Relaxed structures: SrLaSi4

In SrLaSi4, every Si atom was replaced by Ga or Ge. Each began in the structure of SrLaSi4, and the atoms and the lattice relaxed within its symmetry.

SrLaSi4 (I-4m2), relaxed in LDA (GPAW):
{"group": "I-4m2", "cell": {"a": 4.339, "c": 13.494}, "sites": [["La", "2d", 0, 0.5, 0.75], ["Si", "4e", 0, 0, 0.4134], ["Si", "4f", 0, 0.5, 0.1655], ["Sr", "2a", 0, 0, 0]]}

SrLaSi4 (I-4m2), relaxed in rMS-RPBEl (VASP):
{"group": "I-4m2", "cell": {"a": 4.451, "c": 13.617}, "sites": [["La", "2d", 0, 0.5, 0.75], ["Si", "4e", 0, 0, 0.4129], ["Si", "4f", 0, 0.5, 0.1657], ["Sr", "2a", 0, 0, 0]]}

SrLaSi4 (I-4m2), relaxed in vdW-DF2 (SIESTA):
{"group": "I-4m2", "cell": {"a": 4.592, "c": 13.928}, "sites": [["La", "2d", 0, 0.5, 0.75], ["Si", "4e", 0, 0, 0.4134], ["Si", "4f", 0, 0.5, 0.1657], ["Sr", "2a", 0, 0, 0]]}

SrLaGa4 (I-4m2), relaxed in PBEsol (our DFT code):
{"group": "I-4m2", "cell": {"a": 4.333, "c": 15.102}, "sites": [["Ga", "4e", 0, 0, 0.4157], ["Ga", "4f", 0, 0.5, 0.1679], ["La", "2d", 0, 0.5, 0.75], ["Sr", "2a", 0, 0, 0]]}

SrLaGa4 (I-4m2), relaxed in LDA (GPAW):
{"group": "I-4m2", "cell": {"a": 4.293, "c": 15.001}, "sites": [["Ga", "4e", 0, 0, 0.4158], ["Ga", "4f", 0, 0.5, 0.1679], ["La", "2d", 0, 0.5, 0.75], ["Sr", "2a", 0, 0, 0]]}

SrLaGa4 (I-4m2), relaxed in rMS-RPBEl (VASP):
{"group": "I-4m2", "cell": {"a": 4.421, "c": 15.281}, "sites": [["Ga", "4e", 0, 0, 0.415], ["Ga", "4f", 0, 0.5, 0.1682], ["La", "2d", 0, 0.5, 0.75], ["Sr", "2a", 0, 0, 0]]}

SrLaGa4 (I-4m2), relaxed in vdW-DF2 (SIESTA):
{"group": "I-4m2", "cell": {"a": 4.544, "c": 15.818}, "sites": [["Ga", "4e", 0, 0, 0.4155], ["Ga", "4f", 0, 0.5, 0.1681], ["La", "2d", 0, 0.5, 0.75], ["Sr", "2a", 0, 0, 0]]}

SrLaGe4 (I-4m2), relaxed in LDA (GPAW):
{"group": "I-4m2", "cell": {"a": 4.421, "c": 14.334}, "sites": [["Ge", "4e", 0, 0, 0.4139], ["Ge", "4f", 0, 0.5, 0.1664], ["La", "2d", 0, 0.5, 0.75], ["Sr", "2a", 0, 0, 0]]}

SrLaGe4 (I-4m2), relaxed in rMS-RPBEl (VASP):
{"group": "I-4m2", "cell": {"a": 4.498, "c": 14.826}, "sites": [["Ge", "4e", 0, 0, 0.4141], ["Ge", "4f", 0, 0.5, 0.1676], ["La", "2d", 0, 0.5, 0.75], ["Sr", "2a", 0, 0, 0]]}

SrLaGa4 (I-4m2), held on the lattice of SrLaSi4, relaxed in r2SCAN (our DFT code):
{"group": "I-4m2", "cell": {"a": 4.449, "c": 13.587}, "sites": [["Ga", "4e", 0, 0, 0.413], ["Ga", "4f", 0, 0.5, 0.1638], ["La", "2d", 0, 0.5, 0.75], ["Sr", "2a", 0, 0, 0]]}

SrLaGa4 (I-4m2), held on the lattice of SrLaSi4, relaxed in PBEsol (our DFT code):
{"group": "I-4m2", "cell": {"a": 4.37, "c": 13.563}, "sites": [["Ga", "4e", 0, 0, 0.4131], ["Ga", "4f", 0, 0.5, 0.1641], ["La", "2d", 0, 0.5, 0.75], ["Sr", "2a", 0, 0, 0]]}

SrLaGa4 (I-4m2), held on the lattice of SrLaSi4, relaxed in LDA (GPAW):
{"group": "I-4m2", "cell": {"a": 4.339, "c": 13.494}, "sites": [["Ga", "4e", 0, 0, 0.4131], ["Ga", "4f", 0, 0.5, 0.164], ["La", "2d", 0, 0.5, 0.75], ["Sr", "2a", 0, 0, 0]]}

SrLaGa4 (I-4m2), held on the lattice of SrLaSi4, relaxed in rMS-RPBEl (VASP):
{"group": "I-4m2", "cell": {"a": 4.452, "c": 13.615}, "sites": [["Ga", "4e", 0, 0, 0.4121], ["Ga", "4f", 0, 0.5, 0.1632], ["La", "2d", 0, 0.5, 0.75], ["Sr", "2a", 0, 0, 0]]}

SrLaGa4 (I-4m2), held on the lattice of SrLaSi4, relaxed in vdW-DF2 (SIESTA):
{"group": "I-4m2", "cell": {"a": 4.592, "c": 13.927}, "sites": [["Ga", "4e", 0, 0, 0.4126], ["Ga", "4f", 0, 0.5, 0.1635], ["La", "2d", 0, 0.5, 0.75], ["Sr", "2a", 0, 0, 0]]}
